Crystal record: In6P3SbAs2 (P31m)

In6P3SbAs2 was derived from In2PAs (P3m1; itself made from InP by substitution) by replacing 33.3% of the As by Sb in an ordered pattern.

How was it computed?
We optimised the atoms and lattice with plane-wave PBEsol in our DFT code, keeping the symmetry. We then ran the hybrid HSE06 (VASP) on the result. For comparison we relaxed it with the machine-learned potential PET-OMAD-S+D3(BJ).

Computing times, on virtual CPUs of a shared Intel Xeon (Granite Rapids) server
Method | k-points | One run
PBEsol (our DFT code) | 4×4×4 | 89 s on 1 CPU
r2SCAN+rVV10 (our DFT code) | 4×4×4 | 52 s on 1 CPU
HSE06 (VASP) | 2×3×3 | not given
PET-OMAD-S+D3(BJ) | n/a | under 1 s on 1 CPU
One run is the wall time to compute the 12-atom cell from scratch, at fixed geometry with those k-points, plus any analysis of its bands, orbitals and charges, which differs between methods.

The formation energy's elemental references include orthorhombic P.

What does the calculation predict?
Property | Method and value
Band gap (eV) | PBEsol gives 0.00, HSE06 gives 0.62
Formation energy (eV/atom) | PBEsol gives −0.153, PET-OMAD-S+D3(BJ) gives −0.094
Volume per atom (Å³) | PBEsol gives 27.71, PET-OMAD-S+D3(BJ) gives 26.86
Bulk modulus (GPa) | PBEsol gives 57, PET-OMAD-S+D3(BJ) gives 61

It has no band gap in PBEsol. r2SCAN+rVV10 in our DFT code disagrees on the formation energy, giving −0.300 eV/atom.

What is known of its stability?
At 0 K, PBEsol finds no imaginary vibration at the zone centre.

Where are the atoms?
The crystal is trigonal (P31m). Its primitive cell in fractional coordinates:
a, b, c = 7.027, 7.392, 7.392 Å; α, β, γ = 120°, 90°, 90°
P 0.3763 0 0.6621
P 0.3763 0.3379 0.3379
P 0.3763 0.6621 0
Sb 0.8722 0 0
As 0.8725 0.3333 0.6667
As 0.8725 0.6667 0.3333
In 0.4738 0 0
In 0.4957 0.3333 0.6667
In 0.4957 0.6667 0.3333
In 0.0129 0 0.6502
In 0.0129 0.3498 0.3498
In 0.0129 0.6502 0